Relaxed structures: Ti2O

Films of Ti2O with (10-10) faces were cut to different thicknesses. Each has the bulk's composition, and bare surfaces. The in-plane lattice was held at the bulk's, and all atoms relaxed.

The (10-10) surface of Ti2O (P-3m1), 7.7 Å film, relaxed in PBEsol (Quantum ESPRESSO):
9
Lattice="2.9531 0 0 0 4.7283 0 0 0 19.8203" pbc="T T F"
Ti 0 1.254 6.717
O 1.477 0.072 7.292
Ti 0 3.569 8.079
Ti 1.477 1.245 9.116
O 0 0 9.91
Ti 1.477 3.484 10.705
Ti 0 1.159 11.741
O 1.477 4.656 12.528
Ti 0 3.474 13.104

The (10-10) surface of Ti2O (P-3m1), 10.2 Å film, relaxed in PBEsol (Quantum ESPRESSO):
12
Lattice="2.9531 0 0 0 4.7283 0 0 0 22.378" pbc="T T F"
Ti 0 1.261 6.711
O 1.477 0.074 7.287
Ti 0 3.584 8.082
Ti 1.477 1.258 9.102
O 0 0.004 9.917
Ti 1.477 3.489 10.72
Ti 0 1.239 11.658
O 1.477 4.724 12.461
Ti 0 3.47 13.275
Ti 1.477 1.145 14.296
O 0 4.654 15.091
Ti 1.477 3.467 15.666

The (10-10) surface of Ti2O (P-3m1), 12.8 Å film, relaxed in PBEsol (Quantum ESPRESSO):
15
Lattice="2.9531 0 0 0 4.7283 0 0 0 24.9356" pbc="T T F"
Ti 0 1.258 6.713
O 1.477 0.071 7.285
Ti 0 3.579 8.088
Ti 1.477 1.261 9.095
O 0 0.005 9.915
Ti 1.477 3.494 10.724
Ti 0 1.251 11.637
O 1.477 0 12.468
Ti 0 3.478 13.298
Ti 1.477 1.234 14.212
O 0 4.723 15.02
Ti 1.477 3.467 15.841
Ti 0 1.149 16.848
O 1.477 4.658 17.651
Ti 0 3.47 18.222

The (10-10) surface of Ti2O (P-3m1), 15.3 Å film, relaxed in PBEsol (Quantum ESPRESSO):
18
Lattice="2.9531 0 0 0 4.7283 0 0 0 27.4932" pbc="T T F"
Ti 0 1.26 6.711
O 1.477 0.074 7.285
Ti 0 3.584 8.09
Ti 1.477 1.268 9.091
O 0 0.007 9.909
Ti 1.477 3.499 10.728
Ti 0 1.252 11.627
O 1.477 0.002 12.468
Ti 0 3.486 13.304
Ti 1.477 1.243 14.19
O 0 4.726 15.025
Ti 1.477 3.476 15.866
Ti 0 1.229 16.765
O 1.477 4.721 17.584
Ti 0 3.46 18.402
Ti 1.477 1.144 19.403
O 0 4.654 20.208
Ti 1.477 3.468 20.782
